Relaxed structures: Cu2InAlS2Se2

In Cu2InAlS2Se2, one Se atom in 10 was replaced by P or As. All runs used one cell of 40 atoms, in which the atoms and the lattice relaxed.

Cu2InAlS2Se2 (C2), relaxed in r2SCAN:
{"group": "C2", "cell": {"a": 7.822, "b": 11.092, "c": 5.544, "beta": 134.79}, "sites": [["Al", "2b", 0, 0.2293, 0.5], ["Cu", "2a", 0, 0.0001, 0], ["Cu", "2b", 0, 0.7211, 0.5], ["In", "2a", 0, 0.4867, 0], ["S", "4c", 0.2332, 0.1162, 0.4781], ["Se", "4c", 0.2314, 0.8518, 0.9994]]}

Cu2InAlS2Se2 (C2), relaxed in PBEsol:
{"group": "C2", "cell": {"a": 7.76, "b": 11.043, "c": 5.498, "beta": 134.72}, "sites": [["Al", "2b", 0, 0.2292, 0.5], ["Cu", "2a", 0, 0.0001, 0], ["Cu", "2b", 0, 0.7214, 0.5], ["In", "2a", 0, 0.4867, 0], ["S", "4c", 0.2344, 0.116, 0.4741], ["Se", "4c", 0.2263, 0.8519, 0.9941]]}

Cu2InAlS2Se2 (C2), relaxed in r2SCAN+rVV10:
{"group": "C2", "cell": {"a": 7.79, "b": 11.05, "c": 5.519, "beta": 134.79}, "sites": [["Al", "2b", 0, 0.2295, 0.5], ["Cu", "2a", 0, 0.9999, 0], ["Cu", "2b", 0, 0.721, 0.5], ["In", "2a", 0, 0.4868, 0], ["S", "4c", 0.2333, 0.1162, 0.4773], ["Se", "4c", 0.2304, 0.8518, 0.9981]]}

P substituting for Se in Cu2InAlS2Se2 (C2), 1 in 10, relaxed in r2SCAN:
40
Lattice="7.8268 5.5376 3.9181 7.8127 -5.5213 3.9232 3.9033 5.5381 -7.8658" pbc="T T T"
S 7.869 6.826 -5.824
Cu 11.702 0.016 -3.913
Se 5.994 3.931 -3.931
Se 9.634 3.912 -3.945
Cu 7.815 5.538 -3.942
Se 9.924 9.412 -3.94
S 3.858 1.308 -2.066
S 7.781 6.83 -2.068
S 11.689 1.294 -2.033
Cu 5.869 2.455 -1.997
Al 9.79 2.549 -1.974
Cu 13.677 2.465 -1.984
Al 13.687 8.095 -1.963
S 7.867 1.298 -1.878
S 11.759 6.853 -1.893
Cu 9.766 8.094 -1.85
P 9.562 -1.651 -0.044
Se 6.001 -1.623 -0.009
In 11.567 -0.234 0.002
In 3.894 -0.131 -0.027
Cu 7.94 -0.102 -0.032
Se 5.731 3.902 -0.022
Se 9.92 3.914 -0.006
Se 13.543 3.914 -0.023
In 7.824 5.413 0
In 15.649 5.398 -0.012
Cu 11.741 5.555 -0.023
S 7.79 1.272 1.841
Cu 5.866 -3.072 1.948
Al 9.743 -2.921 1.873
Al 5.881 2.537 1.939
Al 13.671 2.541 1.943
S 11.773 1.291 2.028
Cu 9.777 2.457 1.959
Se 9.92 -1.636 3.922
In 7.837 -0.133 3.92
Cu 11.714 0.013 3.911
Se 9.631 3.9 3.92
S 11.692 1.294 5.798
S 15.681 1.293 5.988

P substituting for Se in Cu2InAlS2Se2 (C2), 1 in 10, relaxed in PBEsol:
40
Lattice="7.7607 5.513 3.8954 7.7508 -5.5004 3.8973 3.8649 5.5115 -7.8067" pbc="T T T"
S 7.774 6.79 -5.763
Cu 11.6 0.009 -3.878
Se 5.953 3.915 -3.88
Se 9.53 3.89 -3.934
Cu 7.748 5.511 -3.91
Se 9.852 9.37 -3.879
S 3.847 1.299 -2.065
S 7.739 6.794 -2.065
S 11.613 1.28 -2.026
Cu 5.816 2.447 -1.978
Cu 13.563 2.45 -1.961
Al 9.705 2.532 -1.955
S 11.632 6.814 -1.86
Al 13.567 8.053 -1.94
S 7.774 1.289 -1.842
Cu 9.682 8.041 -1.843
P 9.457 -1.647 -0.066
Se 5.979 -1.615 0.014
In 11.463 -0.239 0.006
In 3.866 -0.134 -0.025
Cu 7.868 -0.08 -0.021
Se 5.663 3.887 -0.04
Se 9.855 3.894 0.021
Se 13.41 3.894 -0.036
In 7.757 5.389 0.007
In 15.516 5.373 -0.001
Cu 11.639 5.528 -0.015
S 7.746 1.266 1.82
Cu 5.82 -3.06 1.934
Al 9.664 -2.909 1.857
Al 5.83 2.528 1.932
Al 13.559 2.526 1.938
S 11.651 1.278 2.033
Cu 9.696 2.445 1.95
Se 9.859 -1.636 3.917
In 7.776 -0.137 3.895
Cu 11.617 0.01 3.89
Se 9.531 3.882 3.877
S 11.62 1.285 5.747
S 15.53 1.283 5.97

P substituting for Se in Cu2InAlS2Se2 (C2), 1 in 10, relaxed in r2SCAN+rVV10:
40
Lattice="7.7939 5.5177 3.9019 7.7796 -5.5009 3.9067 3.8864 5.5177 -7.8317" pbc="T T T"
S 7.834 6.801 -5.797
Cu 11.65 0.013 -3.892
Se 5.97 3.919 -3.909
Se 9.59 3.897 -3.933
Cu 7.784 5.516 -3.926
Se 9.885 9.376 -3.918
S 3.843 1.304 -2.06
S 7.754 6.804 -2.063
S 11.643 1.289 -2.023
Cu 5.842 2.445 -1.989
Al 9.749 2.541 -1.964
Cu 13.621 2.453 -1.973
Al 13.628 8.066 -1.953
S 7.829 1.296 -1.866
S 11.705 6.828 -1.883
Cu 9.724 8.057 -1.845
Se 5.98 -1.615 -0.005
P 9.515 -1.646 -0.048
In 11.515 -0.233 0.005
In 3.877 -0.13 -0.027
Cu 7.903 -0.095 -0.033
Se 5.704 3.889 -0.027
Se 9.882 3.901 0
Se 13.483 3.902 -0.027
In 7.791 5.395 0.002
In 15.584 5.379 -0.011
Cu 11.691 5.533 -0.023
S 7.761 1.268 1.83
Cu 5.841 -3.062 1.938
Al 9.7 -2.909 1.867
Al 5.857 2.53 1.93
Al 13.614 2.534 1.935
S 11.721 1.287 2.022
Cu 9.736 2.448 1.951
Se 9.882 -1.631 3.912
In 7.805 -0.132 3.903
Cu 11.664 0.013 3.895
Se 9.586 3.886 3.9
S 11.647 1.291 5.772
S 15.611 1.288 5.969

P substituting for Se in Cu2InAlS2Se2 (C2), 1 in 10, relaxed in HSE06:
40
Lattice="7.8719 5.5698 3.9497 7.8335 -5.521 3.9574 3.9291 5.5643 -7.9276" pbc="T T T"
S 7.946 6.859 -5.896
Se 9.693 3.949 -3.955
Se 5.987 3.959 -3.968
In 11.783 5.452 -3.96
Cu 7.843 5.565 -3.975
Se 9.981 9.456 -4.005
Cu 11.762 0.036 -3.94
S 3.852 1.322 -2.057
S 7.807 6.856 -2.056
S 11.719 1.318 -2.02
Cu 5.902 2.478 -2.012
Cu 13.738 2.509 -1.991
Al 9.841 2.588 -1.99
Al 13.753 8.16 -1.97
S 7.934 1.312 -1.936
S 11.829 6.913 -1.919
Cu 9.814 8.154 -1.89
Cu 7.934 -0.086 -0.076
Se 6.02 -1.629 -0.02
P 9.626 -1.643 -0.029
In 11.61 -0.171 0.026
In 3.918 -0.115 -0.023
Se 5.786 3.921 -0.005
Se 9.952 3.946 -0.023
Se 13.629 3.957 0
In 7.864 5.441 0.004
In 15.729 5.435 -0.028
Cu 11.8 5.587 -0.019
Al 9.765 -2.911 1.916
S 7.826 1.27 1.88
Al 5.922 2.547 1.944
Cu 5.877 -3.066 1.979
S 11.849 1.327 2.037
Cu 9.825 2.504 1.976
Al 13.738 2.578 1.958
Se 9.928 -1.614 3.947
Cu 11.76 0.027 3.947
Se 9.717 3.936 3.975
S 11.715 1.321 5.874
S 15.768 1.324 6.013

As substituting for Se in Cu2InAlS2Se2 (C2), 1 in 10, spin-polarized, relaxed in r2SCAN:
40
Lattice="7.8415 5.5575 3.9242 7.816 -5.5335 3.9411 3.9095 5.5664 -7.8879" pbc="T T T"
S 7.89 6.863 -5.839
Cu 7.833 5.564 -3.962
Se 9.946 9.461 -3.982
Cu 11.721 0.03 -3.897
Se 9.655 3.942 -3.949
Se 6.008 3.954 -3.941
S 3.868 1.306 -2.055
S 7.774 6.837 -2.073
S 11.714 1.327 -2.032
Cu 5.87 2.475 -2.005
Cu 13.705 2.496 -1.974
Al 9.817 2.579 -1.978
Cu 9.771 8.036 -1.988
Al 13.711 8.14 -1.967
S 7.883 1.336 -1.912
S 11.786 6.883 -1.891
As 9.539 -1.66 -0.074
Cu 7.822 -0.013 -0.057
Se 5.996 -1.639 0.014
In 11.607 -0.185 0.016
In 3.894 -0.132 -0.011
Se 5.744 3.918 -0.027
Se 9.937 3.936 -0.003
Se 13.566 3.942 -0.009
In 7.836 5.431 0.011
In 15.668 5.431 -0.025
Cu 11.758 5.579 -0.017
Al 9.753 -2.956 1.937
S 7.809 1.288 1.854
Al 5.891 2.549 1.93
Cu 5.869 -3.093 1.983
S 11.794 1.319 2.048
Cu 9.795 2.48 1.963
Al 13.687 2.568 1.955
In 7.851 -0.132 3.933
Cu 11.735 0.025 3.923
Se 9.649 3.913 3.937
Se 9.938 -1.63 3.952
S 11.705 1.305 5.815
S 15.699 1.291 6.025

As substituting for Se in Cu2InAlS2Se2 (C2), 1 in 10, spin-polarized, relaxed in PBEsol:
40
Lattice="7.7756 5.5287 3.8996 7.7587 -5.5141 3.9127 3.8717 5.5367 -7.8272" pbc="T T T"
S 7.794 6.821 -5.776
Cu 11.621 0.019 -3.863
Se 5.97 3.934 -3.89
Se 9.556 3.914 -3.942
Cu 7.768 5.529 -3.93
Se 9.873 9.412 -3.916
S 3.857 1.293 -2.055
S 7.731 6.795 -2.07
S 11.64 1.31 -2.025
Cu 5.814 2.465 -1.989
Cu 13.594 2.476 -1.957
Al 9.731 2.558 -1.96
Cu 9.695 7.983 -1.977
S 7.786 1.326 -1.874
S 11.663 6.828 -1.861
Al 13.592 8.086 -1.945
As 9.431 -1.659 -0.097
Se 5.98 -1.623 0.032
In 11.503 -0.203 0.017
In 3.865 -0.14 -0.011
Cu 7.773 0.011 -0.039
Se 5.675 3.899 -0.045
Se 9.874 3.912 0.023
Se 13.437 3.913 -0.025
In 7.771 5.401 0.015
In 15.539 5.399 -0.012
Cu 11.663 5.544 -0.011
S 7.768 1.285 1.835
Al 9.677 -2.947 1.912
Al 5.84 2.537 1.923
Al 13.58 2.545 1.95
Cu 5.829 -3.074 1.956
Cu 9.719 2.468 1.957
S 11.675 1.3 2.05
Se 9.884 -1.633 3.941
In 7.795 -0.141 3.902
Cu 11.644 0.018 3.9
Se 9.545 3.892 3.894
S 11.638 1.291 5.761
S 15.55 1.273 6.002

As substituting for Se in Cu2InAlS2Se2 (C2), 1 in 10, spin-polarized, relaxed in r2SCAN+rVV10:
40
Lattice="7.8075 5.5386 3.9079 7.781 -5.5131 3.9245 3.8922 5.5469 -7.8536" pbc="T T T"
S 7.854 6.839 -5.811
Se 9.907 9.427 -3.959
Cu 11.667 0.029 -3.875
Se 5.981 3.942 -3.919
Se 9.609 3.929 -3.937
Cu 7.797 5.543 -3.946
S 7.744 6.812 -2.067
S 3.854 1.302 -2.049
S 11.667 1.325 -2.022
Cu 5.843 2.465 -1.996
Cu 13.647 2.487 -1.963
Al 9.774 2.573 -1.969
Cu 9.729 8.003 -1.982
Al 13.65 8.113 -1.956
S 7.845 1.334 -1.901
S 11.731 6.858 -1.88
As 9.491 -1.654 -0.079
Cu 7.784 -0.009 -0.059
Se 5.975 -1.633 0.02
In 11.551 -0.182 0.019
In 3.876 -0.132 -0.011
Se 5.716 3.906 -0.033
Se 9.897 3.925 0.003
Se 13.504 3.931 -0.012
In 7.802 5.414 0.013
In 15.602 5.413 -0.023
Cu 11.707 5.559 -0.017
S 7.78 1.284 1.842
Al 9.709 -2.942 1.929
Al 5.867 2.542 1.92
Al 13.628 2.562 1.947
Cu 5.843 -3.083 1.974
S 11.739 1.317 2.044
Cu 9.751 2.473 1.955
Se 9.899 -1.624 3.941
In 7.817 -0.131 3.915
Cu 11.683 0.025 3.908
Se 9.602 3.9 3.916
S 11.657 1.302 5.789
S 15.627 1.287 6.006

As substituting for Se in Cu2InAlS2Se2 (C2), 1 in 10, spin-polarized, relaxed in HSE06:
40
Lattice="7.8917 5.5809 3.9531 7.8487 -5.5345 3.973 3.9395 5.5868 -7.9513" pbc="T T T"
Cu 3.948 5.58 -7.905
S 7.969 6.887 -5.915
Se 6.01 3.971 -3.992
Se 9.721 3.97 -3.96
In 11.816 5.461 -3.973
Cu 7.862 5.583 -4.002
Se 10.005 9.502 -4.045
S 7.812 6.852 -2.065
S 3.869 1.313 -2.04
S 7.959 1.34 -1.962
S 11.762 1.346 -2.028
Cu 5.904 2.505 -2.021
Cu 13.78 2.538 -1.986
Al 9.876 2.602 -1.998
Cu 9.827 8.081 -2.035
Al 13.789 8.186 -1.986
S 11.869 6.926 -1.931
As 9.617 -1.653 -0.065
Cu 7.825 0.006 -0.072
Se 6.025 -1.645 0.002
In 3.927 -0.127 -0.008
In 11.679 -0.132 0.027
Se 5.802 3.932 -0.01
Se 9.979 3.957 -0.025
Se 13.665 3.977 0.012
In 7.884 5.446 0.008
In 15.762 5.459 -0.038
Cu 11.817 5.606 -0.016
S 7.842 1.284 1.897
Al 5.931 2.557 1.941
Cu 5.891 -3.085 2.016
Al 9.796 -2.955 1.974
Cu 9.853 2.513 1.973
Al 13.778 2.593 1.965
S 11.888 1.346 2.051
Se 9.964 -1.611 3.97
Cu 11.799 0.035 3.956
Se 9.741 3.939 3.981
S 11.742 1.323 5.887
S 15.805 1.31 6.041
